Magnetic moments of EuNi10Ga3 (Fmm2)

The starting structure is that of PrCo10Ga3 (Fmm2), with Pr replaced by Eu, and Co replaced by Ni.

Method
VASP relaxed the atoms and the lattice in PBE+U, with PBE PAW potentials (Ni_pv, Ga_d, Eu), a 520 eV cutoff, Gaussian smearing of 0.1 eV, U = 6 eV on Eu f and 4×4×4 k-points along the computed cell's own vectors. The spins are collinear and spin–orbit coupling is left out, so no moment has an orbital part. An atom's moment is the part within a sphere round it, so the atoms' moments needn't add up to the cell's. In a test, a search of spin orders like the one below ended with antiparallel spins for three in four known antiferromagnets, and with parallel ones for seven in eight ferromagnets.

Computing times, on virtual CPUs of a shared Intel Xeon server
Method | k-points | Work | Runs | Total CPU time
PBE+U (VASP) | 4×4×4 | 1 cell of 28 atoms, relaxed | 4 | 84 h
A total includes any relaxation, mostly from another method's geometry, and further runs for band edges, spin states, other properties or references, whose cells and meshes can differ.

The PBE+U formation energy is against the pure elements, each relaxed by the same method, and has no fitted corrections. In a test on known compounds, such values lay typically 0.05 eV per atom from measured enthalpies, and over 0.18 in one case of ten. It doesn't show whether the crystal is stable against other compounds.

Structure
The crystal is orthorhombic (Fmm2). Its 28-atom cell in JSON:
{"lattice_angstrom": [[0.0, 5.6888, 5.7722], [5.6572, 0.0, 5.7722], [5.6572, 5.6888, 0.0]], "species": ["Ni", "Ni", "Ni", "Ni", "Ni", "Ni", "Ni", "Ni", "Ni", "Ni", "Ni", "Ni", "Ni", "Ni", "Ni", "Ni", "Ni", "Ni", "Ni", "Ni", "Ga", "Ga", "Ga", "Ga", "Ga", "Ga", "Eu", "Eu"], "fractional": [[0.0019, 0.0019, 0.9981], [0.4997, 0.4997, 0.5003], [0.7955, 0.559, 0.441], [0.559, 0.7955, 0.2045], [0.0628, 0.2916, 0.9372], [0.2916, 0.0628, 0.7084], [0.203, 0.4357, 0.5643], [0.4357, 0.203, 0.797], [0.9391, 0.7085, 0.0609], [0.7085, 0.9391, 0.2915], [0.7065, 0.2978, 0.0623], [0.2978, 0.7065, 0.9334], [0.7968, 0.205, 0.5646], [0.205, 0.7968, 0.4337], [0.5663, 0.4354, 0.795], [0.4354, 0.5663, 0.2032], [0.0666, 0.9377, 0.7022], [0.9377, 0.0666, 0.2935], [0.2936, 0.9379, 0.0621], [0.9379, 0.2936, 0.7064], [0.4454, 0.8026, 0.5546], [0.8026, 0.4454, 0.1974], [0.7006, 0.0607, 0.9393], [0.0607, 0.7006, 0.2994], [0.558, 0.1988, 0.442], [0.1988, 0.558, 0.8012], [0.7467, 0.7467, 0.7533], [0.2467, 0.2467, 0.2533]]}

Spin moments in μB, in the same order of atoms:
PBE+U: −0.04 −0.03 −0.06 −0.06 −0.07 −0.07 −0.06 −0.06 −0.01 −0.01 −0.08 −0.08 −0.09 −0.09 −0.09 −0.09 −0.08 −0.08 −0.21 −0.21 0.00 0.00 0.00 0.00 0.00 0.00 6.69 6.69

Results
Property | Method and value
Net spin moment of the 28-atom cell | PBE+U gives 12.69 μB
Formation energy | PBE+U gives −0.277 eV/atom
Volume | PBE+U gives 13.27 Å³ per atom

In PBE+U the state given has antiparallel spins that don't cancel, and no gap or one of under 0.1 eV. Its spins started with sizes of 1.5 μB on Ni and 7 μB on Eu. The crystal was first relaxed from a start with the spin of Eu opposed to those of the 3d metals, and two other patterns of signs were then tried at that geometry. The first state is the one given. The nearest other had antiparallel spins that cancel, and lay 2 meV per atom of Eu above it. So small a difference leaves the true order open. The relaxation kept the symmetry of the atoms and their starting spins. Any distortions of under 0.02 Å were then averaged out.